Trigonal Zr3ON from first principles

Zr3ON was derived from Zr3CN (R32; itself made from Zr3N2 by substitution) by replacing C by O.

Method
r2SCAN: meta-GGA DFT (our DFT code), gave the structure
PBEsol: plane-wave DFT (our DFT code), relaxed for itself

Computing times, on virtual CPUs of a shared AMD EPYC server
Method | k-points | One run
r2SCAN (our DFT code) | 7×7×7 | 84 s on 1 CPU
PBEsol (our DFT code) | 7×7×7 | 31 s on 1 CPU
MS-B86bl (VASP) | 7×7×7 | not given
LAK (VASP) | 7×7×7 | not given
HSE06 (our DFT code) | 7×7×7 | 97 s on 8 CPUs
HSE12 (our DFT code) | 7×7×7 | 2.2 min on 8 CPUs
One run is the wall time to compute the 10-atom cell from scratch, at fixed geometry with those k-points, plus any analysis of its bands, orbitals and charges, which differs between methods.

The resistivity is only the part that phonons cause in a perfect, ordered crystal, by the Boltzmann equation with harmonic phonons and no thermal expansion. In tests, half of 74 compounds measured 1.1 to 2 times r2SCAN's value, or 1.2 to 2.1 times PBEsol's, in part from their defects. A quarter measured more, carbides often several times as much, and a few about a third less than was computed. Oxides are less sure: in IrO₂, both functionals give only about a quarter of a clean crystal's value. The mean over directions is the inverse of the mean conductivity, and is near a polycrystal's value.

Properties
Property | Method and value
Formation energy (eV/atom) | r2SCAN gives −1.963, PBEsol gives −1.929
Volume per atom (Å³) | r2SCAN gives 14.42, PBEsol gives 14.06
Resistivity from phonons at 300 K (mean over directions), in μΩ cm | r2SCAN gives 86, PBEsol gives 74
Bulk modulus (GPa) | PBEsol gives 201

It has no band gap in r2SCAN, and the states at the Fermi level are mainly Zr d. It has none in HSE06 or HSE12 either.

Stability
At 0 K, r2SCAN finds no imaginary vibration in a supercell of 80 atoms.

Structure
data_Zr3ON
_symmetry_space_group_name_H-M 'R32'
_symmetry_Int_Tables_number 155
_cell_length_a 5.638
_cell_length_b 5.638
_cell_length_c 15.715
_cell_angle_alpha 90
_cell_angle_beta 90
_cell_angle_gamma 120
loop_
_atom_site_label
_atom_site_fract_x
_atom_site_fract_y
_atom_site_fract_z
O1 0 0 0.4134
N1 0 0 0.0884
Zr1 0 0.6775 0
Zr2 0 0.3332 0.5